Relaxed structures: BaLaNO

Biaxial strain was applied to BaLaNO in the (10-10) plane. Positive strain is tensile. The atoms and the rest of the lattice relaxed, so that the only stress is the imposed one.

BaLaNO (R3m), relaxed in PBEsol+D4 (our DFT code) (doubtful: the cell's symmetry or starting geometry may have kept it from a lower structure):
{"group": "R3m", "cell": {"a": 3.758, "c": 18.753}, "sites": [["Ba", "3a", 0, 0, 0.9993], ["La", "3a", 0, 0, 0.4981], ["N", "3a", 0, 0, 0.7692], ["O", "3a", 0, 0, 0.248]]}

BaLaNO (R3m), relaxed in TM (VASP):
{"group": "R3m", "cell": {"a": 3.796, "c": 18.986}, "sites": [["Ba", "3a", 0, 0, 0.9999], ["La", "3a", 0, 0, 0.4984], ["N", "3a", 0, 0, 0.7689], ["O", "3a", 0, 0, 0.2473]]}

BaLaNO (R3m), relaxed in ωB97X (VASP):
{"group": "R3m", "cell": {"a": 3.825, "c": 19.281}, "sites": [["Ba", "3a", 0, 0, 0.9994], ["La", "3a", 0, 0, 0.5025], ["N", "3a", 0, 0, 0.2312], ["O", "3a", 0, 0, 0.7525]]}

BaLaNO (R3m), relaxed in AM05 (SIESTA):
{"group": "R3m", "cell": {"a": 3.789, "c": 18.92}, "sites": [["Ba", "3a", 0, 0, 0.9993], ["La", "3a", 0, 0, 0.5009], ["N", "3a", 0, 0, 0.2318], ["O", "3a", 0, 0, 0.7535]]}

BaLaNO (R3m), +0.5% biaxial strain in the (10-10) plane, relaxed in HSE06 (our DFT code):
{"group": "Cm", "cell": {"a": 6.539, "b": 3.814, "c": 6.713, "beta": 108.26}, "sites": [["Ba", "2a", 0.4939, 0.5, 0.9989], ["La", "2a", 0.4934, 0, 0.4923], ["N", "2a", 0.274, 0.5, 0.3077], ["O", "2a", 0.2533, 0, 0.7446]]}

BaLaNO (R3m), +0.5% biaxial strain in the (10-10) plane, relaxed in PBEsol (VASP):
{"group": "Cm", "cell": {"a": 6.487, "b": 3.792, "c": 6.633, "beta": 107.89}, "sites": [["Ba", "2a", 0.4875, 0.5, 0.9981], ["La", "2a", 0.4933, 0, 0.494], ["N", "2a", 0.2788, 0.5, 0.3079], ["O", "2a", 0.2549, 0, 0.7434]]}

BaLaNO (R3m), +0.5% biaxial strain in the (10-10) plane, relaxed in r2SCAN (our DFT code):
{"group": "Cm", "cell": {"a": 6.559, "b": 3.828, "c": 6.723, "beta": 108.27}, "sites": [["Ba", "2a", 0.007, 0, 0.0013], ["La", "2a", 0.006, 0.5, 0.5068], ["N", "2a", 0.2253, 0, 0.6924], ["O", "2a", 0.2472, 0.5, 0.256]]}

BaLaNO (R3m), +0.5% biaxial strain in the (10-10) plane, relaxed in PBEsol+D4 (our DFT code):
{"group": "Cm", "cell": {"a": 6.462, "b": 3.777, "c": 6.603, "beta": 107.94}, "sites": [["Ba", "2a", 0.0127, 0, 0.0017], ["La", "2a", 0.0062, 0.5, 0.5055], ["N", "2a", 0.2212, 0, 0.6926], ["O", "2a", 0.2454, 0.5, 0.2567]]}

BaLaNO (R3m), +0.5% biaxial strain in the (10-10) plane, relaxed in TM (VASP):
{"group": "Cm", "cell": {"a": 6.536, "b": 3.815, "c": 6.7, "beta": 108.35}, "sites": [["Ba", "2a", 0.4927, 0.5, 0.9998], ["La", "2a", 0.4953, 0, 0.4951], ["N", "2a", 0.275, 0.5, 0.3067], ["O", "2a", 0.2514, 0, 0.7418]]}

BaLaNO (R3m), +0.5% biaxial strain in the (10-10) plane, relaxed in AM05 (SIESTA):
{"group": "Cm", "cell": {"a": 6.529, "b": 3.807, "c": 6.685, "beta": 108.54}, "sites": [["Ba", "2a", 0.4956, 0.5, 0.0019], ["La", "2a", 0.4959, 0, 0.4967], ["N", "2a", 0.2722, 0.5, 0.3048], ["O", "2a", 0.2507, 0, 0.7401]]}

BaLaNO (R3m), +1% biaxial strain in the (10-10) plane, relaxed in HSE06 (our DFT code):
{"group": "Cm", "cell": {"a": 6.514, "b": 3.833, "c": 6.727, "beta": 107.77}, "sites": [["Ba", "2a", 0.4909, 0.5, 0.9982], ["La", "2a", 0.4908, 0, 0.4914], ["N", "2a", 0.2763, 0.5, 0.3083], ["O", "2a", 0.2565, 0, 0.7456]]}

BaLaNO (R3m), +1% biaxial strain in the (10-10) plane, relaxed in PBEsol (VASP):
{"group": "Cm", "cell": {"a": 6.462, "b": 3.811, "c": 6.652, "beta": 107.54}, "sites": [["Ba", "2a", 0.4853, 0.5, 0.9974], ["La", "2a", 0.4918, 0, 0.4932], ["N", "2a", 0.2805, 0.5, 0.3086], ["O", "2a", 0.2569, 0, 0.7443]]}

BaLaNO (R3m), +1% biaxial strain in the (10-10) plane, relaxed in r2SCAN (our DFT code):
{"group": "Cm", "cell": {"a": 6.533, "b": 3.847, "c": 6.741, "beta": 107.86}, "sites": [["Ba", "2a", 0.4904, 0.5, 0.998], ["La", "2a", 0.4922, 0, 0.4924], ["N", "2a", 0.2768, 0.5, 0.3083], ["O", "2a", 0.2552, 0, 0.7449]]}

BaLaNO (R3m), +1% biaxial strain in the (10-10) plane, relaxed in PBEsol+D4 (our DFT code):
{"group": "Cm", "cell": {"a": 6.436, "b": 3.796, "c": 6.623, "beta": 107.61}, "sites": [["Ba", "2a", 0.485, 0.5, 0.9976], ["La", "2a", 0.4923, 0, 0.4937], ["N", "2a", 0.2805, 0.5, 0.308], ["O", "2a", 0.2566, 0, 0.7441]]}

BaLaNO (R3m), +1% biaxial strain in the (10-10) plane, relaxed in TM (VASP):
{"group": "Cm", "cell": {"a": 6.508, "b": 3.834, "c": 6.721, "beta": 108.02}, "sites": [["Ba", "2a", 0.4902, 0.5, 0.9995], ["La", "2a", 0.4938, 0, 0.4945], ["N", "2a", 0.2771, 0.5, 0.3072], ["O", "2a", 0.2535, 0, 0.7423]]}

BaLaNO (R3m), +1% biaxial strain in the (10-10) plane, relaxed in AM05 (SIESTA):
{"group": "Cm", "cell": {"a": 6.503, "b": 3.826, "c": 6.705, "beta": 108.2}, "sites": [["Ba", "2a", 0.4933, 0.5, 0.0015], ["La", "2a", 0.494, 0, 0.496], ["N", "2a", 0.274, 0.5, 0.3052], ["O", "2a", 0.2532, 0, 0.7408]]}

BaLaNO (R3m), +1.5% biaxial strain in the (10-10) plane, relaxed in HSE06 (our DFT code):
{"group": "Cm", "cell": {"a": 6.491, "b": 3.852, "c": 6.742, "beta": 107.31}, "sites": [["Ba", "2a", 0.4886, 0.5, 0.9971], ["La", "2a", 0.4884, 0, 0.4902], ["N", "2a", 0.2781, 0.5, 0.3091], ["O", "2a", 0.2594, 0, 0.7471]]}

BaLaNO (R3m), +1.5% biaxial strain in the (10-10) plane, relaxed in PBEsol (VASP):
{"group": "Cm", "cell": {"a": 6.438, "b": 3.829, "c": 6.671, "beta": 107.17}, "sites": [["Ba", "2a", 0.4834, 0.5, 0.9963], ["La", "2a", 0.4902, 0, 0.4921], ["N", "2a", 0.282, 0.5, 0.3094], ["O", "2a", 0.2589, 0, 0.7457]]}

BaLaNO (R3m), +1.5% biaxial strain in the (10-10) plane, relaxed in r2SCAN (our DFT code):
{"group": "Cm", "cell": {"a": 6.508, "b": 3.866, "c": 6.76, "beta": 107.48}, "sites": [["Ba", "2a", 0.488, 0.5, 0.9971], ["La", "2a", 0.4904, 0, 0.4915], ["N", "2a", 0.2785, 0.5, 0.3089], ["O", "2a", 0.2575, 0, 0.746]]}

BaLaNO (R3m), +1.5% biaxial strain in the (10-10) plane, relaxed in PBEsol+D4 (our DFT code):
{"group": "Cm", "cell": {"a": 6.41, "b": 3.814, "c": 6.644, "beta": 107.29}, "sites": [["Ba", "2a", 0.4833, 0.5, 0.9967], ["La", "2a", 0.4911, 0, 0.4927], ["N", "2a", 0.2818, 0.5, 0.3088], ["O", "2a", 0.2583, 0, 0.7453]]}

BaLaNO (R3m), +1.5% biaxial strain in the (10-10) plane, relaxed in TM (VASP):
{"group": "Cm", "cell": {"a": 6.483, "b": 3.853, "c": 6.743, "beta": 107.75}, "sites": [["Ba", "2a", 0.4881, 0.5, 0.9988], ["La", "2a", 0.4925, 0, 0.4937], ["N", "2a", 0.2786, 0.5, 0.3078], ["O", "2a", 0.2552, 0, 0.7432]]}

BaLaNO (R3m), +1.5% biaxial strain in the (10-10) plane, relaxed in ωB97X (VASP):
{"group": "Cm", "cell": {"a": 6.546, "b": 3.885, "c": 6.856, "beta": 107.88}, "sites": [["Ba", "2a", 0.4953, 0.5, 0.0002], ["La", "2a", 0.4924, 0, 0.4906], ["N", "2a", 0.2731, 0.5, 0.308], ["O", "2a", 0.2537, 0, 0.7447]]}

BaLaNO (R3m), +1.5% biaxial strain in the (10-10) plane, relaxed in AM05 (SIESTA):
{"group": "Cm", "cell": {"a": 6.483, "b": 3.845, "c": 6.726, "beta": 107.9}, "sites": [["Ba", "2a", 0.4914, 0.5, 0.0004], ["La", "2a", 0.4922, 0, 0.495], ["N", "2a", 0.2754, 0.5, 0.306], ["O", "2a", 0.2556, 0, 0.7421]]}

BaLaNO (R3m), +1.5% biaxial strain in the (10-10) plane, other dimensions held, relaxed in HSE06 (our DFT code):
{"group": "Cm", "cell": {"a": 6.574, "b": 3.852, "c": 6.801, "beta": 108.79}, "sites": [["Ba", "2a", 0.0043, 0, 0.0037], ["La", "2a", 0.0062, 0.5, 0.5101], ["N", "2a", 0.2283, 0, 0.6899], ["O", "2a", 0.2467, 0.5, 0.2528]]}

BaLaNO (R3m), +1.5% biaxial strain in the (10-10) plane, other dimensions held, relaxed in PBEsol (VASP):
{"group": "Cm", "cell": {"a": 6.535, "b": 3.829, "c": 6.737, "beta": 108.86}, "sites": [["Ba", "2a", 0.0068, 0, 0.0042], ["La", "2a", 0.0053, 0.5, 0.5084], ["N", "2a", 0.2266, 0, 0.6899], ["O", "2a", 0.2468, 0.5, 0.254]]}

BaLaNO (R3m), +1.5% biaxial strain in the (10-10) plane, other dimensions held, relaxed in r2SCAN (our DFT code):
{"group": "Cm", "cell": {"a": 6.597, "b": 3.866, "c": 6.813, "beta": 108.83}, "sites": [["Ba", "2a", 0.0048, 0, 0.0036], ["La", "2a", 0.0055, 0.5, 0.509], ["N", "2a", 0.2279, 0, 0.6902], ["O", "2a", 0.2473, 0.5, 0.2537]]}

BaLaNO (R3m), +1.5% biaxial strain in the (10-10) plane, other dimensions held, relaxed in PBEsol+D4 (our DFT code):
{"group": "Cm", "cell": {"a": 6.509, "b": 3.814, "c": 6.706, "beta": 108.88}, "sites": [["Ba", "2a", 0.007, 0, 0.0037], ["La", "2a", 0.0049, 0.5, 0.5078], ["N", "2a", 0.2265, 0, 0.6906], ["O", "2a", 0.2471, 0.5, 0.2543]]}

BaLaNO (R3m), +1.5% biaxial strain in the (10-10) plane, other dimensions held, relaxed in TM (VASP):
{"group": "Cm", "cell": {"a": 6.575, "b": 3.853, "c": 6.787, "beta": 108.84}, "sites": [["Ba", "2a", 0.0053, 0, 0.0015], ["La", "2a", 0.0045, 0.5, 0.5066], ["N", "2a", 0.2273, 0, 0.6917], ["O", "2a", 0.2484, 0.5, 0.2568]]}

BaLaNO (R3m), +1.5% biaxial strain in the (10-10) plane, other dimensions held, relaxed in ωB97X (VASP):
{"group": "Cm", "cell": {"a": 6.629, "b": 3.885, "c": 6.89, "beta": 108.7}, "sites": [["Ba", "2a", 0.0017, 0, 0.0006], ["La", "2a", 0.0053, 0.5, 0.5097], ["N", "2a", 0.2297, 0, 0.6912], ["O", "2a", 0.2489, 0.5, 0.255]]}

BaLaNO (R3m), +1.5% biaxial strain in the (10-10) plane, other dimensions held, relaxed in AM05 (SIESTA):
{"group": "Cm", "cell": {"a": 6.562, "b": 3.845, "c": 6.765, "beta": 108.87}, "sites": [["Ba", "2a", 0.0041, 0, 0.9991], ["La", "2a", 0.0048, 0.5, 0.5049], ["N", "2a", 0.2286, 0, 0.6939], ["O", "2a", 0.248, 0.5, 0.2587]]}
